Monoclinic Zr2Ta4Mo2Si3Ge from first principles

Zr2Ta4Mo2Si3Ge was modelled from ZrTa2MoSi2 (Fmm2; itself made from Ta2Si by substitution) by replacing 25% of the Si by Ge in an ordered pattern.

The geometry is from r2SCAN (VASP, 500 eV cutoff) under symmetry constraints. Values from the machine-learned potential PET-OMAD-S follow a separate relaxation.

Computing times, on virtual CPUs of a shared Intel Xeon server
Method | k-points | One run
r2SCAN (VASP) | 6×5×5 | 3.4 min on 12 CPUs
MS-PBEl (VASP) | 6×5×5 | 4.5 min on 6 CPUs
PET-OMAD-S | n/a | under 1 s on 1 CPU
One run is the wall time to compute the 12-atom cell from scratch, at fixed geometry with those k-points, plus any analysis of its bands, orbitals and charges, which differs between methods.

The density of states is a broadened average over interpolated bands, and can be 20% or more from the value at the Fermi level itself. The k-mesh alone can make changes of about 3% in the density of states, so its trend here is hardly resolved.

The crystal is monoclinic (C2). Its primitive cell in fractional coordinates:
a, b, c = 5.138, 6.22, 6.22 Å; α, β, γ = 89.6°, 90°, 90°
Ge 0.75 0.5053 0.9947
Si 0.25 0.0042 0.4958
Si 0.25 0.5058 0.9942
Si 0.75 0.0059 0.4941
Zr 0.4997 0.6565 0.3474
Zr 0.0003 0.1526 0.8435
Mo 0.4953 0.3225 0.6689
Mo 0.0047 0.8311 0.1775
Ta 0.4954 0.1636 0.1611
Ta 0.0018 0.6696 0.656
Ta 0.4982 0.844 0.8304
Ta 0.0046 0.3389 0.3364

At 0 K, PET-OMAD-S finds no imaginary vibration in a supercell of 24 atoms.

Property | r2SCAN | PET-OMAD-S
Formation energy (eV/atom) | −0.497 | −0.535
Volume per atom (Å³) | 16.56 | 16.28
Bulk modulus (GPa) | n/a | 176
Density of states within 0.4 eV of E_F (states/eV per atom) | 0.64 | n/a

It has no band gap in r2SCAN, and the states at the Fermi level are mainly Mo d and Ta d.